Relaxed structures: W2MoSi6

Films of W2MoSi6 with (001) faces were cut to different thicknesses. Each has the bulk's composition, and bare surfaces. Indices refer to the conventional cell of the ordered crystal (C222). On the hexagonal axes of the simpler crystal in which Mo and W aren't told apart, (001) is of the type {0001}. The in-plane lattice was held at the bulk's, and all atoms relaxed.

The (001) surface of W2MoSi6 (C222), 6.6 Å film, relaxed in r2SCAN (VASP):
9
Lattice="4.5819 0 0 -2.2909 3.9711 0 0 0 17.392" pbc="T T F"
Si 1.189 0.655 6.449
Si 1.102 3.316 6.449
W -1.145 1.986 6.673
Mo 2.291 0 8.696
Si 0 1.235 8.696
Si 2.291 2.736 8.696
W 1.145 1.986 10.719
Si 3.393 0.655 10.944
Si -1.102 3.316 10.944

The (001) surface of W2MoSi6 (C222), 13.2 Å film, relaxed in r2SCAN (VASP):
18
Lattice="4.5819 0 0 -2.2909 3.9711 0 0 0 23.9853" pbc="T T F"
Si 1.205 0.642 6.442
Si 1.086 3.329 6.442
W -1.145 1.986 6.682
Si 0.026 1.267 8.691
Si 2.265 2.704 8.691
Mo 2.291 0 8.751
Si 3.465 0.655 10.889
W 1.145 1.986 10.907
Si -1.174 3.316 10.889
Si 1.117 0.655 13.096
W -1.145 1.986 13.078
Si 1.174 3.316 13.096
Mo 2.291 0 15.235
Si -0.026 1.267 15.294
Si 2.317 2.704 15.294
W 1.145 1.986 17.304
Si 3.377 0.642 17.544
Si -1.086 3.329 17.544

The (001) surface of W2MoSi6 (C222), 13.2 Å film, relaxed in PBE (CP2K):
18
Lattice="4.6086 0 0 -2.3043 3.9949 0 0 0 23.9853" pbc="T T F"
Si 1.212 0.647 6.411
Si 1.092 3.348 6.411
W -1.152 1.997 6.671
Mo 2.304 0 8.746
Si 0.028 1.272 8.679
Si 2.276 2.722 8.679
Si 3.486 0.661 10.888
W 1.152 1.997 10.906
Si -1.182 3.334 10.888
Si 1.122 0.661 13.098
W -1.152 1.997 13.08
Si 1.182 3.334 13.098
Mo 2.304 0 15.239
Si -0.028 1.272 15.306
Si 2.332 2.722 15.306
W 1.152 1.997 17.315
Si 3.397 0.647 17.574
Si -1.092 3.348 17.574

The (001) surface of W2MoSi6 (C222), 19.8 Å film, relaxed in r2SCAN (VASP):
27
Lattice="4.5819 0 0 -2.2909 3.9711 0 0 0 30.5786" pbc="T T F"
Si 1.208 0.647 6.452
Si 1.083 3.324 6.452
W -1.145 1.986 6.701
Si 0.036 1.265 8.702
Si 2.255 2.707 8.702
Mo 2.291 0 8.751
Si 3.462 0.66 10.897
W 1.145 1.986 10.922
Si -1.171 3.311 10.897
Si 1.125 0.647 13.1
W -1.145 1.986 13.109
Si 1.166 3.324 13.1
Mo 2.291 0 15.289
Si 0 1.289 15.289
Si 2.291 2.682 15.289
Si 3.457 0.647 17.479
W 1.145 1.986 17.47
Si -1.166 3.324 17.479
Si 1.12 0.66 19.682
W -1.145 1.986 19.657
Si 1.171 3.311 19.682
Mo 2.291 0 21.827
Si -0.036 1.265 21.877
Si 2.327 2.707 21.877
W 1.145 1.986 23.877
Si 3.374 0.647 24.127
Si -1.083 3.324 24.127

The (001) surface of W2MoSi6 (C222), 19.8 Å film, relaxed in PBE (CP2K):
27
Lattice="4.6086 0 0 -2.3043 3.9949 0 0 0 30.5786" pbc="T T F"
Si 1.214 0.648 6.39
Si 1.09 3.347 6.39
W -1.152 1.997 6.665
Mo 2.304 0 8.736
Si 0.038 1.269 8.662
Si 2.267 2.726 8.662
Si 3.487 0.668 10.876
W 1.152 1.997 10.899
Si -1.183 3.326 10.876
Si 1.132 0.655 13.085
W -1.152 1.997 13.099
Si 1.172 3.34 13.085
Mo 2.304 0 15.289
Si 0 1.296 15.289
Si 2.304 2.698 15.289
Si 3.476 0.655 17.494
W 1.152 1.997 17.48
Si -1.172 3.34 17.494
Si 1.122 0.668 19.703
W -1.152 1.997 19.679
Si 1.183 3.326 19.703
Mo 2.304 0 21.843
Si -0.038 1.269 21.917
Si 2.342 2.726 21.917
W 1.152 1.997 23.914
Si 3.395 0.648 24.189
Si -1.09 3.347 24.189
